Crystal record: Co5Ga4Al (P4/mmm)

The starting structure is a calculated one from the Alexandria database (agm003644763).

We optimised the atoms and lattice with plane-wave r2SCAN in our DFT code, keeping the symmetry. We then ran the hybrid HSE12s+SOC (our DFT code) on the result. For comparison we relaxed it with the hybrid HSE06 (our DFT code) and PBEsol (our DFT code).

Computing times, on virtual CPUs of a shared AMD EPYC server
Method | k-points | One run
r2SCAN (our DFT code) | 11×11×2 | 56 s on 1 CPU
r2SCAN (VASP) | 11×11×2 | not given
PBEsol (our DFT code) | 11×11×2 | 42 s on 1 CPU
MS-B86bl (VASP) | 11×11×2 | not given
r2SCAN+rVV10 (our DFT code) | 11×11×2 | 28 s on 1 CPU
HSE12s+SOC (our DFT code) | 10×10×2 | 4.3 min on 16 CPUs
HSE06 (our DFT code) | 10×10×2 | 52 s on 4 CPUs
One run is the wall time to compute the 10-atom cell from scratch, at fixed geometry with those k-points, plus any analysis of its bands, orbitals and charges, which differs between methods.

The properties listed below are for a state with no moment on Co. HSE06 tends to make a metal's bands too wide and its moments too large, so a GGA is often nearer to measurement. HSE12s+SOC tends to make a metal's bands too wide and its moments too large, so a GGA is often nearer to measurement. HSE12s is a refit of the screened hybrid HSE06, with more exact exchange of half the range. The density of states is a broadened average over interpolated bands, and can be 20% or more from the value at the Fermi level itself. The k-mesh alone can make changes of about 3% in the density of states, so its trend here is hardly resolved. A review of the runs doubts the density of states from HSE12s+SOC (our DFT code), as the run may have ended in a false, metastable or unconverged electronic or spin state. A review of the runs doubts the density of states, as the average over energy may be far from the value at the Fermi level itself, and can even change the other way.

The crystal is tetragonal (P4/mmm). Its primitive cell in extended XYZ format, in Å:
10
Lattice="2.0091 0 2.0091 2.0091 0 -2.0091 0 14.1855 0" pbc="T T T"
Al 2.009 7.093 0
Co 0 0 0
Co 0 2.845 0
Co 0 11.341 0
Co 0 5.681 0
Co 0 8.505 0
Ga 2.009 1.423 0
Ga 2.009 12.763 0
Ga 2.009 4.272 0
Ga 2.009 9.913 0

Property | Method and value
Formation energy (eV/atom) | r2SCAN gives −0.251, HSE06 gives −0.145, PBEsol gives −0.392
Volume per atom (Å³) | r2SCAN gives 11.45, HSE06 gives 11.37, PBEsol gives 11.41
Bulk modulus (GPa) | PBEsol gives 200
Density of states at E_F (states/eV per atom) | r2SCAN gives 0.55, HSE06 gives 0.27, PBEsol gives 0.62, HSE12s+SOC gives 0.26
Shear modulus (GPa) | PBEsol gives 85
Debye temperature from elasticity (K) | PBEsol gives 462

It has no band gap in r2SCAN, and the states at the Fermi level are mainly Co d. It has none in HSE12s+SOC or HSE06 either.

At 0 K, PBEsol finds no imaginary vibration at the zone centre.